Relaxed structures: WO2

In a sheet of WO2, every W atom was replaced by V, Nb, Mo or Ta. Each began in the structure of WO2, and the atoms and the in-plane lattice relaxed within its symmetry.

A sheet of VO2, spin-polarized, relaxed in PBE (VASP):
3
Lattice="2.7463 0 0 -1.3731 2.3784 0 0 0 15.3886" pbc="T T F"
O 0 1.586 6.559
V 1.373 0.793 7.694
O 0 1.586 8.83

A sheet of MoO2, relaxed in PBE (VASP):
3
Lattice="2.8259 0 0 -1.4129 2.4473 0 0 0 15.4733" pbc="T T F"
O 0 1.632 6.51
Mo 1.413 0.816 7.737
O 0 1.632 8.964

A sheet of VO2, held on the lattice of WO2, spin-polarized, relaxed in PBE (VASP):
3
Lattice="2.8407 0 0 -1.4204 2.4601 0 0 0 15.4796" pbc="T T F"
O 0 1.64 6.619
V 1.42 0.82 7.74
O 0 1.64 8.861
